Relaxed structures: Cr4AlN3

In Cr4AlN3, every Cr atom was replaced by V, Zr or Hf. Each began in the structure of Cr4AlN3, and the atoms and the lattice relaxed within its symmetry.

V4AlN3 (P63/mmc), relaxed in PBEsol (VASP):
{"group": "P6_3/mmc", "cell": {"a": 2.9, "c": 22.187}, "sites": [["Al", "2c", "1/3", "2/3", 0.25], ["N", "2a", 0, 0, 0], ["N", "4f", "1/3", "2/3", 0.607], ["V", "4e", 0, 0, 0.1511], ["V", "4f", "1/3", "2/3", 0.0555]]}

V4AlN3 (P63/mmc), held on the lattice of Cr4AlN3, relaxed in PBEsol (VASP):
{"group": "P6_3/mmc", "cell": {"a": 2.837, "c": 22.169}, "sites": [["Al", "2c", "1/3", "2/3", 0.25], ["N", "2a", 0, 0, 0], ["N", "4f", "1/3", "2/3", 0.6072], ["V", "4e", 0, 0, 0.1547], ["V", "4f", "1/3", "2/3", 0.0535]]}
